Relaxed structures: RbZnAs

In RbZnAs, every Rb atom was replaced by Na or K. Each began in the structure of RbZnAs, and the atoms and the lattice relaxed within its symmetry.

NaZnAs (P63/mmc), relaxed in HSE06 (VASP):
{"group": "P6_3/mmc", "cell": {"a": 4.181, "c": 8.74}, "sites": [["As", "2d", "1/3", "2/3", 0.75], ["Na", "2a", 0, 0, 0], ["Zn", "2c", "1/3", "2/3", 0.25]]}

NaZnAs (P63/mmc), relaxed in PBEsol (VASP):
{"group": "P6_3/mmc", "cell": {"a": 4.149, "c": 8.651}, "sites": [["As", "2d", "1/3", "2/3", 0.75], ["Na", "2a", 0, 0, 0], ["Zn", "2c", "1/3", "2/3", 0.25]]}

KZnAs (P63/mmc), relaxed in HSE06 (VASP):
{"group": "P6_3/mmc", "cell": {"a": 4.239, "c": 10.36}, "sites": [["As", "2d", "1/3", "2/3", 0.75], ["K", "2a", 0, 0, 0], ["Zn", "2c", "1/3", "2/3", 0.25]]}

KZnAs (P63/mmc), relaxed in r2SCAN (VASP):
{"group": "P6_3/mmc", "cell": {"a": 4.21, "c": 10.25}, "sites": [["As", "2d", "1/3", "2/3", 0.75], ["K", "2a", 0, 0, 0], ["Zn", "2c", "1/3", "2/3", 0.25]]}

KZnAs (P63/mmc), held on the lattice of RbZnAs, relaxed in HSE06 (VASP):
{"group": "P6_3/mmc", "cell": {"a": 4.262, "c": 11.024}, "sites": [["As", "2d", "1/3", "2/3", 0.75], ["K", "2a", 0, 0, 0], ["Zn", "2c", "1/3", "2/3", 0.25]]}

KZnAs (P63/mmc), held on the lattice of RbZnAs, relaxed in PBEsol (VASP):
{"group": "P6_3/mmc", "cell": {"a": 4.217, "c": 10.817}, "sites": [["As", "2d", "1/3", "2/3", 0.75], ["K", "2a", 0, 0, 0], ["Zn", "2c", "1/3", "2/3", 0.25]]}

KZnAs (P63/mmc), held on the lattice of RbZnAs, relaxed in r2SCAN (VASP):
{"group": "P6_3/mmc", "cell": {"a": 4.234, "c": 10.95}, "sites": [["As", "2d", "1/3", "2/3", 0.75], ["K", "2a", 0, 0, 0], ["Zn", "2c", "1/3", "2/3", 0.25]]}
